MgZn2SeTe2 (I-4m2)

This crystal was built from HgZn2SeTe2 (I-4m2; itself made from ZnTe by substitution) by replacing Hg by Mg.

PBEsol: plane-wave DFT (VASP), gave the structure
HSE06@PBE: hybrid DFT (GPAW), at the PBEsol geometry
PET-OMat-S+D3(BJ): machine-learned potential, relaxed for itself

Computing times, on virtual CPUs of a shared server
Method | k-points | One run
PBEsol (VASP) | 6×6×6 | not given
HSE06@PBE (GPAW) | 3×3×3 | 3.5 min on 2 CPUs
PET-OMat-S+D3(BJ) | n/a | under 1 s on 1 CPU
One run is the wall time to compute the 6-atom cell from scratch, at fixed geometry with those k-points, plus any analysis of its bands, orbitals and charges, which differs between methods.

Spin-orbit coupling is left out of the properties listed below, though the crystal holds Te. For the thermal conductivity, force constants were fitted to randomly displaced supercells, with k-meshes of their own, for the phonons' Boltzmann equation with three-phonon, four-phonon and isotope scattering. The crystal is perfect, ordered and at its 0 K volume, and conduction by electrons is left out. With PBEsol, half of 51 measured crystals came within a fifth and nine in ten within a factor of 1.7, not counting the softest and most anharmonic, for which no value is given. A random alloy can conduct several times less than an ordered one. A learned potential lacks long-range dipole forces, and is typically 10 to 25% from DFT.

Property | PBEsol | HSE06@PBE | PET-OMat-S+D3(BJ)
Band gap (eV) | 1.35 | 2.31 | n/a
Formation energy (eV/atom) | −0.588 | n/a | −0.582
Volume per atom (Å³) | 27.67 | n/a | 27.75
Mean lattice thermal conductivity at 300 K (W/(m K)) | 6.98 | n/a | 7.06
Mean static permittivity | 10.2 | n/a | n/a
Bulk modulus (GPa) | 49 | n/a | 48

In PBEsol the gap is direct; the valence edge is mainly Te p and Se p; the conduction edge is mainly Zn s and Te s.

At 0 K, PBEsol finds no imaginary vibration at the zone centre.

Tetragonal, I-4m2 (No. 119), with a = 4.259 Å, c = 18.306 Å
Zn 4e (0, 0, 0.3214)
Se 2d (1/2, 0, 1/4)
Te 4f (0, 1/2, 0.0953)
Mg 2a (0, 0, 0)

Mg has 4 Te at 2.75 Å; Zn has 2 Se at 2.50 and 2 Te at 2.62 Å.